Relaxed structures: MoRu7Co2

One point defect at a time was put into MoRu7Co2: Co vacancy (site 1 of 2); Ru vacancy (site 7 of 7). The perfect cell has 30 atoms. Its lattice was held, and the atoms relaxed.

MoRu7Co2 (Cm), relaxed in r2SCAN:
{"group": "Cm", "cell": {"a": 9.615, "b": 2.683, "c": 10.153, "beta": 94.21}, "sites": [["Co", "2a", 0.1681, 0, 0.9156], ["Co", "2a", 0.4663, 0.5, 0.3166], ["Mo", "2a", 0.065, 0.5, 0.1175], ["Ru", "2a", 0.0347, 0, 0.6857], ["Ru", "2a", 0.1308, 0.5, 0.4789], ["Ru", "2a", 0.2384, 0, 0.2853], ["Ru", "2a", 0.2664, 0.5, 0.7182], ["Ru", "2a", 0.3277, 0.5, 0.0808], ["Ru", "2a", 0.3664, 0, 0.5182], ["Ru", "2a", 0.4361, 0, 0.8833]]}

MoRu7Co2 (Cm), relaxed in PBEsol:
{"group": "Cm", "cell": {"a": 9.581, "b": 2.671, "c": 10.107, "beta": 94.12}, "sites": [["Co", "2a", 0.1678, 0, 0.9157], ["Co", "2a", 0.4664, 0.5, 0.3167], ["Mo", "2a", 0.0651, 0.5, 0.1177], ["Ru", "2a", 0.0346, 0, 0.6855], ["Ru", "2a", 0.1312, 0.5, 0.4792], ["Ru", "2a", 0.2382, 0, 0.2851], ["Ru", "2a", 0.2663, 0.5, 0.7182], ["Ru", "2a", 0.3281, 0.5, 0.0808], ["Ru", "2a", 0.3666, 0, 0.5179], ["Ru", "2a", 0.4357, 0, 0.8832]]}

MoRu7Co2 (Cm), relaxed in r2SCAN+rVV10:
{"group": "Cm", "cell": {"a": 9.592, "b": 2.676, "c": 10.124, "beta": 94.18}, "sites": [["Co", "2a", 0.1681, 0, 0.9155], ["Co", "2a", 0.4663, 0.5, 0.3167], ["Mo", "2a", 0.065, 0.5, 0.1176], ["Ru", "2a", 0.0347, 0, 0.6857], ["Ru", "2a", 0.1308, 0.5, 0.4789], ["Ru", "2a", 0.2386, 0, 0.2853], ["Ru", "2a", 0.2663, 0.5, 0.7183], ["Ru", "2a", 0.3276, 0.5, 0.0807], ["Ru", "2a", 0.3665, 0, 0.5181], ["Ru", "2a", 0.4361, 0, 0.8833]]}

A neutral Co vacancy (site 1 of 2) in MoRu7Co2 (Cm), 30-atom cell, relaxed in r2SCAN:
29
Lattice="4.8075 4.0248 0.0052 -4.8075 4.0248 -0.0052 -0.7555 0 10.1244" pbc="T T T"
Co -1.687 2.736 0.848
Co -1.687 5.313 0.848
Ru 0.518 1.35 1.198
Ru 0.486 4.025 1.169
Ru 0.518 6.7 1.198
Ru 2.041 2.686 2.829
Ru -2.789 4.025 2.841
Ru 2.041 5.364 2.829
Ru -0.582 2.679 3.176
Ru 4.248 4.025 3.178
Ru -0.582 5.37 3.176
Ru 0.931 1.353 4.863
Ru 0.918 4.025 4.881
Ru 0.931 6.697 4.863
Ru -1.657 1.339 5.268
Ru -1.646 4.025 5.288
Ru -1.657 6.711 5.268
Co -0.188 2.684 6.935
Co -5.001 4.025 6.902
Co -0.188 5.366 6.935
Ru -2.841 2.688 7.229
Ru -2.841 5.362 7.229
Ru 1.998 4.025 7.266
Mo -1.273 1.369 8.933
Mo -1.273 6.681 8.933
Mo -1.287 4.025 8.951
Ru 0.968 2.684 9.339
Ru -3.85 4.025 9.301
Ru 0.968 5.365 9.339

A neutral Co vacancy (site 1 of 2) in MoRu7Co2 (Cm), 30-atom cell, relaxed in PBEsol:
29
Lattice="4.7906 4.0065 0.0088 -4.7906 4.0065 -0.0088 -0.7452 0 10.0797" pbc="T T T"
Co -1.678 2.722 0.842
Co -1.678 5.291 0.842
Ru 0.52 1.342 1.194
Ru 0.494 4.007 1.166
Ru 0.52 6.671 1.194
Ru 2.038 2.673 2.816
Ru -2.774 4.007 2.827
Ru 2.038 5.34 2.816
Ru -0.574 2.668 3.165
Ru 4.236 4.007 3.169
Ru -0.574 5.345 3.165
Ru 0.93 1.345 4.847
Ru 0.93 6.668 4.847
Ru 0.918 4.007 4.862
Ru -1.65 1.333 5.239
Ru -1.65 6.68 5.239
Ru -1.639 4.007 5.259
Co -0.184 2.669 6.902
Co -4.978 4.007 6.869
Co -0.184 5.344 6.902
Ru -2.82 2.674 7.198
Ru 1.993 4.007 7.233
Ru -2.82 5.339 7.198
Mo -1.266 1.357 8.895
Mo -1.277 4.007 8.907
Mo -1.266 6.656 8.895
Ru 0.966 2.673 9.297
Ru -3.834 4.007 9.257
Ru 0.966 5.34 9.297

A neutral Co vacancy (site 1 of 2) in MoRu7Co2 (Cm), 30-atom cell, relaxed in r2SCAN+rVV10:
29
Lattice="4.7959 4.0142 0.0065 -4.7959 4.0142 -0.0065 -0.7508 0 10.0959" pbc="T T T"
Co -1.684 2.729 0.846
Co -1.684 5.299 0.846
Ru 0.513 1.344 1.194
Ru 0.488 4.014 1.165
Ru 0.513 6.684 1.194
Ru 2.038 2.679 2.818
Ru -2.78 4.014 2.832
Ru 2.038 5.35 2.818
Ru -0.579 2.673 3.168
Ru 4.238 4.014 3.17
Ru -0.579 5.356 3.168
Ru 0.929 1.349 4.85
Ru 0.917 4.014 4.868
Ru 0.929 6.68 4.85
Ru -1.651 1.335 5.252
Ru -1.641 4.014 5.273
Ru -1.651 6.693 5.252
Co -0.185 2.676 6.915
Co -4.986 4.014 6.881
Co -0.185 5.353 6.915
Ru -2.832 2.68 7.208
Ru 1.992 4.014 7.244
Ru -2.832 5.348 7.208
Mo -1.269 1.363 8.909
Mo -1.28 4.014 8.922
Mo -1.269 6.666 8.909
Ru 0.973 2.68 9.317
Ru -3.837 4.014 9.274
Ru 0.973 5.349 9.317

A neutral Ru vacancy (site 7 of 7) in MoRu7Co2 (Cm), 30-atom cell, relaxed in r2SCAN:
29
Lattice="4.8075 4.0248 0.0052 -4.8075 4.0248 -0.0052 -0.7555 0 10.1244" pbc="T T T"
Co 3.124 4.025 0.847
Co -1.683 2.685 0.864
Co -1.683 5.364 0.864
Ru 0.524 1.359 1.141
Ru 0.524 6.691 1.141
Ru 0.534 4.025 1.201
Ru -2.769 4.025 2.844
Ru 2.043 2.685 2.871
Ru 2.043 5.365 2.871
Ru -0.573 2.672 3.217
Ru 4.258 4.025 3.188
Ru -0.573 5.377 3.217
Ru 0.94 1.341 4.893
Ru 0.94 6.709 4.893
Ru 0.926 4.025 4.958
Ru -1.652 1.32 5.31
Ru -1.621 4.025 5.282
Ru -1.652 6.729 5.31
Co -0.194 2.66 6.88
Co -4.99 4.025 6.944
Co -0.194 5.39 6.88
Ru -2.835 2.709 7.232
Ru -2.835 5.341 7.232
Mo -1.36 1.297 8.862
Mo -1.259 4.025 8.944
Mo -1.36 6.753 8.862
Ru 0.954 2.679 9.282
Ru -3.837 4.025 9.315
Ru 0.954 5.371 9.282

A neutral Ru vacancy (site 7 of 7) in MoRu7Co2 (Cm), 30-atom cell, relaxed in PBEsol:
29
Lattice="4.7906 4.0065 0.0088 -4.7906 4.0065 -0.0088 -0.7452 0 10.0797" pbc="T T T"
Co 3.116 4.007 0.845
Co -1.675 2.673 0.855
Co -1.675 5.34 0.855
Ru 0.524 1.352 1.138
Ru 0.524 6.661 1.138
Ru 0.536 4.007 1.195
Ru -2.758 4.007 2.829
Ru 2.039 2.673 2.86
Ru 2.039 5.341 2.86
Ru -0.567 2.662 3.203
Ru 4.244 4.007 3.181
Ru -0.567 5.352 3.203
Ru 0.938 1.335 4.874
Ru 0.926 4.007 4.938
Ru 0.938 6.678 4.874
Ru -1.644 1.316 5.285
Ru -1.614 4.007 5.255
Ru -1.644 6.697 5.285
Co -0.187 2.653 6.853
Co -4.963 4.007 6.906
Co -0.187 5.361 6.853
Ru -2.817 2.694 7.199
Ru -2.817 5.319 7.199
Mo -1.343 1.293 8.824
Mo -1.343 6.72 8.824
Mo -1.257 4.007 8.902
Ru 0.953 2.668 9.241
Ru 0.953 5.345 9.241
Ru -3.825 4.007 9.268

A neutral Ru vacancy (site 7 of 7) in MoRu7Co2 (Cm), 30-atom cell, relaxed in r2SCAN+rVV10:
29
Lattice="4.7959 4.0142 0.0065 -4.7959 4.0142 -0.0065 -0.7508 0 10.0959" pbc="T T T"
Co 3.117 4.014 0.846
Co -1.68 2.677 0.861
Co -1.68 5.352 0.861
Ru 0.522 1.355 1.138
Ru 0.522 6.673 1.138
Ru 0.532 4.014 1.198
Ru -2.762 4.014 2.833
Ru 2.04 2.678 2.862
Ru 2.04 5.351 2.862
Ru -0.57 2.666 3.209
Ru 4.247 4.014 3.18
Ru -0.57 5.362 3.209
Ru 0.938 1.337 4.879
Ru 0.926 4.014 4.95
Ru 0.938 6.692 4.879
Ru -1.647 1.317 5.298
Ru -1.617 4.014 5.266
Ru -1.647 6.711 5.298
Co -0.188 2.659 6.862
Co -4.977 4.014 6.922
Co -0.188 5.37 6.862
Ru -2.828 2.7 7.211
Ru -2.828 5.329 7.211
Mo -1.354 1.293 8.833
Mo -1.354 6.736 8.833
Mo -1.257 4.014 8.918
Ru 0.955 2.673 9.255
Ru -3.825 4.014 9.289
Ru 0.955 5.355 9.255
